Relaxed structures: ZrTiSn

The outermost plane of Sn on both faces of a (001) film of ZrTiSn was replaced by Si, Ga or Pb. The film has 6 atoms in its cell. They relaxed, at the in-plane lattice that an earlier step gave it.

A (001) film of ZrTiSn, about 8 Å thick (on the ordered crystal's own axes), spin-polarized, relaxed in PBEsol (VASP):
6
Lattice="3.9549 0 0 0 3.9549 0 0 0 18.5737" pbc="T T F"
Zr 1.977 1.977 6.882
Sn 0 0 7.128
Ti 1.977 0 9.287
Ti 0 1.977 9.287
Sn 0 0 11.445
Zr 1.977 1.977 11.692

A (001) film of ZrTiSn, about 8 Å thick (on the ordered crystal's own axes), spin-polarized, relaxed in MS-B86bl (VASP) (doubtful):
6
Lattice="3.9549 0 0 0 3.9549 0 0 0 18.5737" pbc="T T F"
Zr 1.977 1.977 6.806
Sn 0 0 7.102
Ti 1.977 0 9.287
Ti 0 1.977 9.287
Sn 0 0 11.472
Zr 1.977 1.977 11.768

A (001) film of ZrTiSn, about 8 Å thick (on the ordered crystal's own axes), spin-polarized, relaxed in r2SCAN (our DFT code) (doubtful):
6
Lattice="3.9549 0 0 0 3.9549 0 0 0 18.5737" pbc="T T F"
Zr 1.977 1.977 6.802
Sn 0 0 7.094
Ti 1.977 0 9.287
Ti 0 1.977 9.287
Sn 0 0 11.48
Zr 1.977 1.977 11.771

A (001) film of ZrTiSn, about 8 Å thick (on the ordered crystal's own axes), with Si for the outermost Sn, relaxed in PBEsol (VASP):
6
Lattice="3.9549 0 0 0 3.9549 0 0 0 17.8074" pbc="T T F"
Zr 1.977 1.977 6.599
Si 0 0 7.06
Ti 1.977 0 8.904
Ti 0 1.977 8.904
Si 0 0 10.748
Zr 1.977 1.977 11.209

A (001) film of ZrTiSn, about 8 Å thick (on the ordered crystal's own axes), with Si for the outermost Sn, relaxed in MS-B86bl (VASP):
6
Lattice="3.9549 0 0 0 3.9549 0 0 0 17.8074" pbc="T T F"
Zr 1.977 1.977 6.55
Si 0 0 7.025
Ti 1.977 0 8.904
Ti 0 1.977 8.904
Si 0 0 10.782
Zr 1.977 1.977 11.258

A (001) film of ZrTiSn, about 8 Å thick (on the ordered crystal's own axes), with Si for the outermost Sn, relaxed in r2SCAN (our DFT code):
6
Lattice="3.9549 0 0 0 3.9549 0 0 0 17.8074" pbc="T T F"
Zr 1.977 1.977 6.557
Si 0 0 7.039
Ti 1.977 0 8.904
Ti 0 1.977 8.904
Si 0 0 10.768
Zr 1.977 1.977 11.25

A (001) film of ZrTiSn, about 8 Å thick (on the ordered crystal's own axes), with Ga for the outermost Sn, spin-polarized, relaxed in PBEsol (VASP):
6
Lattice="3.9549 0 0 0 3.9549 0 0 0 17.8074" pbc="T T F"
Zr 1.977 1.977 6.529
Ga 0 0 6.936
Ti 1.977 0 8.904
Ti 0 1.977 8.904
Ga 0 0 10.872
Zr 1.977 1.977 11.279

A (001) film of ZrTiSn, about 8 Å thick (on the ordered crystal's own axes), with Ga for the outermost Sn, spin-polarized, relaxed in MS-B86bl (VASP):
6
Lattice="3.9549 0 0 0 3.9549 0 0 0 17.8074" pbc="T T F"
Zr 1.977 1.977 6.443
Ga 0 0 6.878
Ti 1.977 0 8.904
Ti 0 1.977 8.904
Ga 0 0 10.93
Zr 1.977 1.977 11.364

A (001) film of ZrTiSn, about 8 Å thick (on the ordered crystal's own axes), with Ga for the outermost Sn, spin-polarized, relaxed in r2SCAN (our DFT code):
6
Lattice="3.9549 0 0 0 3.9549 0 0 0 17.8074" pbc="T T F"
Zr 1.977 1.977 6.45
Ga 0 0 6.897
Ti 1.977 0 8.904
Ti 0 1.977 8.904
Ga 0 0 10.91
Zr 1.977 1.977 11.357

A (001) film of ZrTiSn, about 8 Å thick (on the ordered crystal's own axes), with Pb for the outermost Sn, relaxed in PBEsol (VASP):
6
Lattice="3.9549 0 0 0 3.9549 0 0 0 17.8074" pbc="T T F"
Pb 0 0 6.604
Zr 1.977 1.977 6.559
Ti 1.977 0 8.904
Ti 0 1.977 8.904
Pb 0 0 11.204
Zr 1.977 1.977 11.249

A (001) film of ZrTiSn, about 8 Å thick (on the ordered crystal's own axes), with Pb for the outermost Sn, relaxed in MS-B86bl (VASP):
6
Lattice="3.9549 0 0 0 3.9549 0 0 0 17.8074" pbc="T T F"
Zr 1.977 1.977 6.45
Pb 0 0 6.597
Ti 1.977 0 8.904
Ti 0 1.977 8.904
Pb 0 0 11.21
Zr 1.977 1.977 11.358

A (001) film of ZrTiSn, about 8 Å thick (on the ordered crystal's own axes), with Pb for the outermost Sn, relaxed in r2SCAN (our DFT code):
6
Lattice="3.9549 0 0 0 3.9549 0 0 0 17.8074" pbc="T T F"
Zr 1.977 1.977 6.448
Pb 0 0 6.61
Ti 1.977 0 8.904
Ti 0 1.977 8.904
Pb 0 0 11.198
Zr 1.977 1.977 11.359
